Tetragonal BaSr2CaMg4Co4Ge8 from first principles

This crystal was derived from BaMgCoGa2 (P4/mmm) by making a 1 + 1 superlattice of Ba and Sr (001) planes, then replacing 50% of the Ba by Ca in an ordered pattern, then replacing Ga by Ge.

How was it computed?
We optimised the atoms and lattice with plane-wave r2SCAN in our DFT code, keeping the symmetry. For comparison we relaxed it with the hybrid HSE06 (our DFT code).

Computing times, on virtual CPUs of a shared AMD EPYC server
Method | k-points | One run
r2SCAN (our DFT code) | 5×5×5 | 72 s on 2 CPUs
r2SCAN (VASP) | 5×5×5 | not given
r2SCAN (our DFT code, second run) | 5×5×5 | 83 s on 1 CPU
HSEsol (our DFT code) | 5×5×5 | 66 s on 16 CPUs
HSE06 (our DFT code) | 5×5×5 | 57 s on 16 CPUs
One run is the wall time to compute the 20-atom cell from scratch, at fixed geometry with those k-points, plus any analysis of its bands, orbitals and charges, which differs between methods.

A machine-learned potential finds that this structure, once disturbed, distorts and gains at least 50 meV per atom. The properties listed below are for a state with no moment on Co. HSE06 tends to make a metal's bands too wide and its moments too large, so a GGA is often nearer to measurement. The density of states is a broadened average over interpolated bands, and can be 20% or more from the value at the Fermi level itself.

Where are the atoms?
The crystal is tetragonal (I4/mmm). Its primitive cell in extended XYZ format, in Å:
20
Lattice="-4.6153 4.6153 0 -4.6153 -4.6153 0 4.6153 0 9.5195" pbc="T T T"
Mg -2.308 -2.308 0
Mg -2.308 2.308 0
Mg -2.308 -2.308 4.76
Mg -2.308 2.308 4.76
Co -2.308 -2.308 2.377
Co -2.308 2.308 2.377
Co -2.308 -2.308 7.143
Co -2.308 2.308 7.143
Ge -4.615 -2.524 2.387
Ge -4.615 2.524 2.387
Ge 0 2.091 7.133
Ge 0 -2.091 7.133
Ge -7.14 0 2.387
Ge -2.091 0 2.387
Ge 2.091 0 7.133
Ge -2.091 0 7.133
Sr -4.615 0 9.2
Sr -4.615 0 0.319
Ca 0 0 4.76
Ba -4.615 0 4.76

What does the calculation predict?
Method | Formation energy (eV/atom) | Volume per atom (Å³) | Density of states within 0.4 eV of E_F (states/eV per atom)
r2SCAN | −0.147 | 20.28 | 0.57
HSE06 | −0.091 | 20.13 | 0.40

It has no band gap in r2SCAN. It has none in HSEsol or HSE06 either.

What is known of its stability?
At 0 K, PBEsol in our DFT code finds it unstable, with imaginary vibration at the zone centre (down to 90i cm⁻¹).